PbSi2N4 (R3m)

This crystal was built from GeSi2N4 (R3m; itself made from Si3N4 by substitution) by replacing Ge by Hf, then replacing Hf by Pb.

The geometry is from PBEsol (Quantum ESPRESSO, 45 Ry cutoff) under symmetry constraints. Values from the machine-learned potential PET-MAD-S 1.6 follow a separate relaxation.

Computing times, on virtual CPUs of a shared server
Method | k-points | One run
PBEsol (Quantum ESPRESSO) | 5×5×5 | 2.4 min on 2 CPUs
PET-MAD-S 1.6 | n/a | under 1 s on 1 CPU
One run is the wall time to compute the 14-atom cell from scratch, at fixed geometry with those k-points, plus any analysis of its bands, orbitals and charges, which differs between methods.

The crystal is trigonal (R3m). Its primitive cell in extended XYZ format, in Å:
14
Lattice="-0.426 6.1615 0 -4.4454 3.1626 -2.8953 -4.4454 3.1626 2.8953" pbc="T T T"
N -6.047 9.483 -1.428
N -5.458 6.042 -1.319
N -3.687 4.942 0
N -3.627 7.408 0
N -7.9 10.588 0
N -8.029 8.005 0
N -5.458 6.042 1.319
N -6.047 9.483 1.428
Si -5.626 4.718 0
Si -3.597 6.232 1.462
Si -3.597 6.232 -1.462
Si -0.295 0.395 0
Pb -5.792 7.763 0
Pb -2.385 3.196 0

Method | Formation energy (eV/atom) | Volume per atom (Å³) | Bulk modulus (GPa)
PBEsol | −0.243 | 10.77 | n/a
PET-MAD-S 1.6 | −0.180 | 10.90 | 163

It has no band gap in PBEsol. In GPAW, PBEsol gives a formation energy of −0.195 eV/atom. The tight-binding model GFN1-xTB disagrees on the band gap, giving 1.23 eV.

At 0 K, PET-MAD-S 1.6 finds no imaginary vibration at the zone centre.